Relaxed structures: GeSi3O8

One point defect at a time was put into GeSi3O8: O vacancy (site 4 of 4); Si vacancy (site 2 of 2); O interstitial. The perfect cell has 24 atoms. Its lattice was held, and the atoms relaxed.

A neutral O vacancy (site 4 of 4) in GeSi3O8 (C2), 24-atom cell, relaxed in PBE (VASP):
23
Lattice="0 7.2028 0 7.2058 0 0.0182 3.585 3.6014 -7.0967" pbc="T T T"
Ge 3.599 5.623 -7.068
O 9.367 6.577 -6.719
O 5.973 10.515 -6.546
O 7.481 8.209 -5.812
O 4.179 4.932 -5.552
Si 8.712 7.225 -5.365
Si 5.379 3.876 -5.117
O 8.022 6.03 -4.515
O 2.638 8.034 -4.524
O 4.66 2.631 -4.345
Si 7.062 4.976 -3.72
Si 3.696 8.799 -3.543
O 8.073 3.878 -3.032
O 4.653 7.706 -2.825
O 6.356 5.775 -2.483
O 2.914 2.405 -2.375
Si 1.958 3.608 -1.863
Si 5.706 7.077 -1.766
O 2.851 4.943 -1.493
O 6.876 0.931 -1.3
O 1.25 3.159 -0.466
O 4.97 6.586 -0.397
Ge 3.505 5.696 -0.035

A neutral Si vacancy (site 2 of 2) in GeSi3O8 (C2), 24-atom cell, spin-polarized, relaxed in PBE (VASP):
23
Lattice="0 7.2028 0 7.2058 0 0.0182 3.585 3.6014 -7.0967" pbc="T T T"
O 5.605 9.946 -6.685
O 9.691 6.901 -6.49
O 7.389 7.986 -5.871
O 4.139 4.751 -5.815
Si 5.208 3.607 -5.349
Si 8.765 7.37 -5.228
O 6.506 4.302 -4.648
O 8.364 6.12 -4.277
O 2.295 8.468 -4.278
O 4.494 2.704 -4.208
Si 7.351 5.115 -3.514
Si 3.538 1.735 -3.338
O 4.398 7.614 -2.879
O 8.329 3.979 -2.758
O 6.383 5.915 -2.488
O 3.201 2.433 -1.831
O 3.131 4.676 -1.834
Si 5.488 7.077 -1.778
O 6.445 1.119 -1.32
O 1.304 3.103 -0.769
O 4.75 6.468 -0.453
Ge 3.375 5.37 -0.174
Ge 7.189 2.089 -0.066

A neutral O interstitial in GeSi3O8 (C2), 24-atom cell, relaxed in PBE (VASP):
25
Lattice="0 7.2028 0 7.2058 0 0.0182 3.585 3.6014 -7.0967" pbc="T T T"
Ge 3.581 5.764 -7.088
O 9.409 6.804 -6.784
O 6.226 3.714 -6.134
O 7.557 8.304 -5.766
O 3.827 4.803 -5.63
Si 8.65 7.142 -5.38
Si 4.981 3.81 -5.031
O 7.884 5.839 -4.781
O 4.289 2.411 -4.612
O 2.558 7.618 -4.326
O 5.831 4.424 -3.797
Si 3.665 8.519 -3.572
Si 7.297 5.068 -3.474
O 8.347 3.931 -2.967
O 4.846 7.545 -3.013
O 2.901 2.034 -2.335
O 7.025 6.121 -2.279
Si 2.172 3.391 -1.837
Si 5.883 7.171 -1.806
O 3.384 4.465 -1.594
O 6.727 1.297 -1.405
O 5.102 6.55 -0.512
O 1.411 3.12 -0.408
Ge 3.726 5.504 -0.221
O 2.21 6.466 -0.191
